Relaxed structures: WSSe

In WSSe, every W atom was replaced by Ti, Zr or Sn. Each began in the structure of WSSe, and the atoms and the lattice relaxed within its symmetry.

WSSe (R3m), relaxed in r2SCAN+D3(BJ) (VASP):
{"group": "R3m", "cell": {"a": 3.235, "c": 19.078}, "sites": [["S", "3a", 0, 0, 0.2504], ["Se", "3a", 0, 0, 0.4195], ["W", "3a", 0, 0, 0.6638]]}

WSSe (R3m), relaxed in LDA (GPAW):
{"group": "R3m", "cell": {"a": 3.189, "c": 18.664}, "sites": [["S", "3a", 0, 0, 0.2487], ["Se", "3a", 0, 0, 0.4213], ["W", "3a", 0, 0, 0.6636]]}

WSSe (R3m), relaxed in rev-vdW-DF2 (CP2K):
{"group": "R3m", "cell": {"a": 3.244, "c": 19.212}, "sites": [["S", "3a", 0, 0, 0.2501], ["Se", "3a", 0, 0, 0.42], ["W", "3a", 0, 0, 0.6636]]}

TiSSe (R3m), relaxed in r2SCAN+D3(BJ) (VASP):
{"group": "R3m", "cell": {"a": 3.404, "c": 18.605}, "sites": [["S", "3a", 0, 0, 0.2526], ["Se", "3a", 0, 0, 0.4187], ["Ti", "3a", 0, 0, 0.6624]]}

TiSSe (R3m), relaxed in rev-vdW-DF2 (CP2K):
{"group": "R3m", "cell": {"a": 3.412, "c": 18.628}, "sites": [["S", "3a", 0, 0, 0.2519], ["Se", "3a", 0, 0, 0.4198], ["Ti", "3a", 0, 0, 0.6619]]}

ZrSSe (R3m), relaxed in r2SCAN+D3(BJ) (VASP) (doubtful):
{"group": "R3m", "cell": {"a": 3.626, "c": 18.983}, "sites": [["S", "3a", 0, 0, 0.2503], ["Se", "3a", 0, 0, 0.4205], ["Zr", "3a", 0, 0, 0.6628]]}

ZrSSe (R3m), relaxed in PBE+D3(BJ) (VASP):
{"group": "R3m", "cell": {"a": 3.598, "c": 18.504}, "sites": [["S", "3a", 0, 0, 0.7524], ["Se", "3a", 0, 0, 0.5764], ["Zr", "3a", 0, 0, 0.3375]]}

ZrSSe (R3m), relaxed in rev-vdW-DF2 (CP2K):
{"group": "R3m", "cell": {"a": 3.629, "c": 18.931}, "sites": [["S", "3a", 0, 0, 0.751], ["Se", "3a", 0, 0, 0.5779], ["Zr", "3a", 0, 0, 0.3375]]}

SnSSe (R3m), unstable to distortion according to a learned potential, relaxed in r2SCAN+D3(BJ) (VASP):
{"group": "R3m", "cell": {"a": 3.671, "c": 18.425}, "sites": [["S", "3a", 0, 0, 0.245], ["Se", "3a", 0, 0, 0.4243], ["Sn", "3a", 0, 0, 0.6643]]}

SnSSe (R3m), unstable to distortion according to a learned potential, relaxed in PBE+D3(BJ) (VASP):
{"group": "R3m", "cell": {"a": 3.708, "c": 17.326}, "sites": [["S", "3a", 0, 0, 0.2382], ["Se", "3a", 0, 0, 0.431], ["Sn", "3a", 0, 0, 0.6644]]}

SnSSe (R3m), unstable to distortion according to a learned potential, relaxed in LDA (GPAW) (doubtful: it relaxed to a cell whose proportions differ from the given one's by over 8%):
{"group": "R3m", "cell": {"a": 3.682, "c": 16.732}, "sites": [["S", "3a", 0, 0, 0.2353], ["Se", "3a", 0, 0, 0.4335], ["Sn", "3a", 0, 0, 0.6648]]}

SnSSe (R3m), unstable to distortion according to a learned potential, relaxed in rev-vdW-DF2 (CP2K) (doubtful: it relaxed to a cell whose proportions differ from the given one's by over 8%):
{"group": "R3m", "cell": {"a": 3.818, "c": 17.216}, "sites": [["S", "3a", 0, 0, 0.2356], ["Se", "3a", 0, 0, 0.433], ["Sn", "3a", 0, 0, 0.6651]]}

SnSSe (R3m), held on the lattice of WSSe, relaxed in r2SCAN+D3(BJ) (VASP):
{"group": "R3m", "cell": {"a": 3.235, "c": 19.08}, "sites": [["S", "3a", 0, 0, 0.7588], ["Se", "3a", 0, 0, 0.5687], ["Sn", "3a", 0, 0, 0.3388]]}

SnSSe (R3m), held on the lattice of WSSe, relaxed in PBE+D3(BJ) (VASP):
{"group": "R3m", "cell": {"a": 3.22, "c": 18.623}, "sites": [["S", "3a", 0, 0, 0.233], ["Se", "3a", 0, 0, 0.4409], ["Sn", "3a", 0, 0, 0.6598]]}

SnSSe (R3m), held on the lattice of WSSe, relaxed in rev-vdW-DF2 (CP2K):
{"group": "R3m", "cell": {"a": 3.244, "c": 19.209}, "sites": [["S", "3a", 0, 0, 0.2263], ["Se", "3a", 0, 0, 0.4495], ["Sn", "3a", 0, 0, 0.6579]]}
